Relaxed structures: Ca2Pd2In3

Films of Ca2Pd2In3 were cut with (001), (100) or (110) faces. Each has the bulk's composition, and bare surfaces. Indices refer to the conventional cell of the ordered crystal (C2/m). The in-plane lattice was held at the bulk's, and all atoms relaxed.

Ca2Pd2In3 (C2/m), relaxed in PBEsol:
{"group": "C2/m", "cell": {"a": 10.342, "b": 4.436, "c": 7.443, "beta": 113.77}, "sites": [["Ca", "4i", 0.1457, 0.5, 0.7814], ["In", "2a", 0, 0, 0], ["In", "4i", 0.133, 0, 0.4487], ["Pd", "4i", 0.1313, 0.5, 0.2014]]}

Ca2Pd2In3 (C2/m), relaxed in r2SCAN+D3(BJ)-ATM:
{"group": "C2/m", "cell": {"a": 10.365, "b": 4.453, "c": 7.488, "beta": 113.83}, "sites": [["Ca", "4i", 0.1452, 0.5, 0.7812], ["In", "2a", 0, 0, 0], ["In", "4i", 0.1335, 0, 0.4484], ["Pd", "4i", 0.1317, 0.5, 0.2014]]}

The (001) surface of Ca2Pd2In3 (C2/m), 13.6 Å film, relaxed in r2SCAN:
14
Lattice="5.679 0.0068 0 -1.7602 4.1034 0 0 0 25.9247" pbc="T T F"
In 1.032 2.872 6.66
Ca 3.966 1.701 7.966
Pd 1.273 0.546 8.181
In 1.16 2.927 9.601
Ca 0.004 0.002 10.99
Pd 2.727 1.17 10.991
In 1.13 2.914 12.598
In 4.019 1.724 13.327
Ca 1.227 0.526 14.934
Pd 2.423 3.468 14.934
In 3.989 1.711 16.323
Pd 3.877 4.092 17.744
Ca 1.184 2.937 17.958
In 4.117 1.766 19.264

The (001) surface of Ca2Pd2In3 (C2/m), 13.6 Å film, relaxed in PBEsol:
14
Lattice="5.6274 0.0008 0 -1.7486 4.0763 0 0 0 25.9247" pbc="T T F"
In 1.011 2.847 6.682
Ca 3.922 1.682 8.033
Pd 1.252 0.537 8.211
In 1.114 2.891 9.627
Pd 2.701 1.159 10.993
Ca 3.871 4.074 11.011
In 1.111 2.89 12.601
In 3.987 1.71 13.323
Ca 1.227 0.526 14.914
Pd 2.397 3.441 14.932
In 3.984 1.709 16.298
Pd 3.846 4.063 17.714
Ca 1.176 2.918 17.891
In 4.087 1.753 19.242

The (001) surface of Ca2Pd2In3 (C2/m), 13.6 Å film, relaxed in r2SCAN+D3(BJ)-ATM:
14
Lattice="5.6409 -0.0029 0 -1.7554 4.0922 0 0 0 25.9247" pbc="T T F"
In 1.024 2.862 6.658
Ca 3.934 1.687 7.984
Pd 1.247 0.535 8.187
In 1.142 2.912 9.604
Ca 0.002 0.001 10.998
Pd 2.71 1.163 10.995
In 1.113 2.9 12.594
In 3.994 1.713 13.33
Ca 1.22 0.523 14.927
Pd 2.397 3.451 14.93
In 3.965 1.701 16.321
Pd 3.86 4.078 17.738
Ca 1.173 2.926 17.94
In 4.083 1.752 19.267

The (100) surface of Ca2Pd2In3 (C2/m), 9.5 Å film, relaxed in r2SCAN:
14
Lattice="4.465 0 0 0 7.5387 0 0 0 20.4895" pbc="T T F"
Ca 0 0.247 6.513
In 2.233 2.698 6.538
Pd 0 4.305 6.788
In 2.233 5.481 7.787
In 2.233 0.721 9.116
Pd 0 6.463 9.063
Ca 0 3.151 9.285
Ca 2.233 5.584 11.204
In 0 0.475 11.373
Pd 2.233 2.272 11.426
In 0 3.254 12.703
Pd 2.233 4.43 13.702
Ca 2.233 0.95 13.977
In 0 6.037 13.951

The (100) surface of Ca2Pd2In3 (C2/m), 9.5 Å film, relaxed in PBEsol:
14
Lattice="4.4356 0 0 0 7.443 0 0 0 20.4895" pbc="T T F"
Ca 0 0.226 6.54
In 2.218 2.65 6.578
Pd 0 4.251 6.814
In 2.218 5.411 7.802
In 2.218 0.719 9.117
Pd 0 6.374 9.076
Ca 0 3.113 9.303
Ca 2.218 5.511 11.186
In 0 0.462 11.372
Pd 2.218 2.251 11.414
In 0 3.213 12.688
Pd 2.218 4.373 13.675
Ca 2.218 0.955 13.95
In 0 5.974 13.912

The (100) surface of Ca2Pd2In3 (C2/m), 9.5 Å film, relaxed in r2SCAN+D3(BJ)-ATM:
14
Lattice="4.4528 0 0 0 7.4893 0 0 0 20.4895" pbc="T T F"
Ca 0 0.218 6.513
In 2.226 2.659 6.542
Pd 0 4.271 6.786
In 2.226 5.43 7.801
In 2.226 0.714 9.114
Pd 0 6.412 9.079
Ca 0 3.13 9.287
Ca 2.226 5.548 11.203
In 0 0.475 11.376
Pd 2.226 2.266 11.41
In 0 3.248 12.689
Pd 2.226 4.407 13.704
In 0 6.019 13.947
Ca 2.226 0.97 13.977

The (110) surface of Ca2Pd2In3 (C2/m), 8.0 Å film, relaxed in r2SCAN:
14
Lattice="7.5387 -0.0101 0 -2.1212 5.268 0 0 0 19.9789" pbc="T T F"
Ca 5.356 0.227 6.676
Pd 0.916 0.28 6.856
In 2.605 2.289 7.306
In 5.419 3.303 7.904
In 0.694 4.466 8.521
Ca 0.151 1.165 9.413
Pd 4.46 1.278 9.447
Pd -1.156 3.555 10.532
Ca 3.153 3.667 10.566
In 2.61 0.366 11.458
In 5.423 1.519 12.075
In 0.699 2.544 12.673
Pd 2.388 4.552 13.123
Ca 5.486 4.595 13.303

The (110) surface of Ca2Pd2In3 (C2/m), 8.0 Å film, relaxed in PBEsol:
14
Lattice="7.443 0.0014 0 -2.0863 5.2264 0 0 0 19.9789" pbc="T T F"
Ca 5.295 0.231 6.707
Pd 0.883 0.297 6.879
In 2.571 2.275 7.359
In 5.37 3.275 7.897
In 0.693 4.429 8.53
Ca 0.145 1.146 9.426
Pd 4.413 1.274 9.454
Pd -1.143 3.528 10.525
Ca 3.124 3.656 10.553
In 2.577 0.373 11.449
In 5.342 1.529 12.082
In 0.698 2.528 12.62
Pd 2.387 4.506 13.1
Ca 5.418 4.573 13.271

The (110) surface of Ca2Pd2In3 (C2/m), 8.0 Å film, relaxed in r2SCAN+D3(BJ)-ATM:
14
Lattice="7.4893 0.0048 0 -2.0969 5.2366 0 0 0 19.9789" pbc="T T F"
Ca 5.313 0.244 6.665
Pd 0.904 0.291 6.85
In 2.589 2.292 7.315
In 5.393 3.299 7.903
In 0.7 4.444 8.52
Ca 0.151 1.157 9.413
Pd 4.433 1.28 9.45
Pd -1.141 3.534 10.529
Ca 3.141 3.657 10.566
In 2.591 0.37 11.459
In 5.388 1.52 12.076
In 0.703 2.523 12.664
Pd 2.388 4.523 13.129
Ca 5.468 4.575 13.314
